Relaxed structures: Y8PtSe3S4

One point defect at a time was put into Y8PtSe3S4: Se-on-S antisite (site 1 of 2); Y vacancy (next to 3 S and 3 Se). The perfect cell has 64 atoms. Its lattice was held, and the atoms relaxed.

A neutral Se-on-S antisite (site 1 of 2) in Y8PtSe3S4 (R-3m), 64-atom cell, relaxed in r2SCAN:
{"group": "R-3m", "cell": {"a": 16.041, "c": 19.608}, "sites": [["Pt", "3a", 0, 0, 0], ["Pt", "9e", 0, 0.5, 0], ["S", "9d", 0, 0.5, 0.5], ["S", "18g", 0, 0.2503, 0.5], ["S", "18h", 0.0832, 0.1664, 0.1667], ["Se", "3b", 0, 0, 0.5], ["Se", "18f", 0, 0.2499, 0], ["Se", "18h", 0.0834, 0.1669, 0.6665], ["Y", "6c", 0, 0, 0.2441], ["Y", "18h", 0.0006, 0.5003, 0.756], ["Y", "18h", 0.0801, 0.1603, 0.9153], ["Y", "18h", 0.0881, 0.1761, 0.4166], ["Y", "36i", 0.0057, 0.2527, 0.2484]]}

A neutral Se-on-S antisite (site 1 of 2) in Y8PtSe3S4 (R-3m), 64-atom cell, relaxed in PBEsol:
{"group": "R-3m", "cell": {"a": 15.785, "c": 19.405}, "sites": [["Pt", "3a", 0, 0, 0], ["Pt", "9e", 0, 0.5, 0], ["S", "9d", 0, 0.5, 0.5], ["S", "18g", 0, 0.2502, 0.5], ["S", "18h", 0.0832, 0.1663, 0.1668], ["Se", "3b", 0, 0, 0.5], ["Se", "18f", 0, 0.2498, 0], ["Se", "18h", 0.0834, 0.1668, 0.6664], ["Y", "6c", 0, 0, 0.2435], ["Y", "18h", 0.0006, 0.5003, 0.7567], ["Y", "18h", 0.0816, 0.1632, 0.9131], ["Y", "18h", 0.0871, 0.1743, 0.4183], ["Y", "36i", 0.0028, 0.2513, 0.2463]]}

A neutral Y vacancy (next to 3 S and 3 Se) in Y8PtSe3S4 (R-3m), 64-atom cell, relaxed in r2SCAN:
{"group": "R3m", "cell": {"a": 16.041, "c": 19.608}, "sites": [["Pt", "3a", 0, 0, 0.9998], ["Pt", "9b", 0.0006, 0.5003, 0.9996], ["S", "3a", 0, 0, 0.4999], ["S", "9b", 0.0009, 0.5005, 0.4995], ["S", "9b", 0.0835, 0.167, 0.1665], ["S", "9b", 0.1706, 0.0853, 0.835], ["S", "18c", 0.0006, 0.2501, 0.4999], ["Se", "9b", 0.0818, 0.1636, 0.6683], ["Se", "9b", 0.1669, 0.0834, 0.3329], ["Se", "18c", 0.0836, 0.4169, 0.6663], ["Y", "3a", 0, 0, 0.2437], ["Y", "9b", 0.0047, 0.5024, 0.246], ["Y", "9b", 0.0796, 0.1591, 0.9138], ["Y", "9b", 0.0859, 0.1718, 0.4181], ["Y", "9b", 0.1611, 0.0805, 0.0851], ["Y", "9b", 0.1669, 0.3338, 0.0894], ["Y", "9b", 0.1705, 0.0852, 0.5825], ["Y", "18c", 0.0057, 0.2531, 0.248], ["Y", "18c", 0.0876, 0.415, 0.4175]]}

A neutral Y vacancy (next to 3 S and 3 Se) in Y8PtSe3S4 (R-3m), 64-atom cell, relaxed in PBEsol:
{"group": "R3m", "cell": {"a": 15.785, "c": 19.405}, "sites": [["Pt", "3a", 0, 0, 0.9999], ["Pt", "9b", 0.0011, 0.5005, 0.9995], ["S", "3a", 0, 0, 0.5003], ["S", "9b", 0.0013, 0.5007, 0.4994], ["S", "9b", 0.0835, 0.1669, 0.1663], ["S", "9b", 0.1693, 0.0847, 0.8342], ["S", "18c", 0.0004, 0.25, 0.5], ["Se", "9b", 0.0808, 0.1617, 0.6693], ["Se", "9b", 0.1668, 0.0834, 0.3329], ["Se", "18c", 0.0001, 0.2498, 0.9995], ["Y", "3a", 0, 0, 0.2433], ["Y", "9b", 0.0052, 0.5026, 0.2458], ["Y", "9b", 0.0807, 0.1614, 0.9124], ["Y", "9b", 0.0847, 0.1695, 0.42], ["Y", "9b", 0.1637, 0.0818, 0.0868], ["Y", "9b", 0.1669, 0.3338, 0.0897], ["Y", "9b", 0.1687, 0.0843, 0.581], ["Y", "18c", 0.0032, 0.2518, 0.2461], ["Y", "18c", 0.0861, 0.4156, 0.419]]}
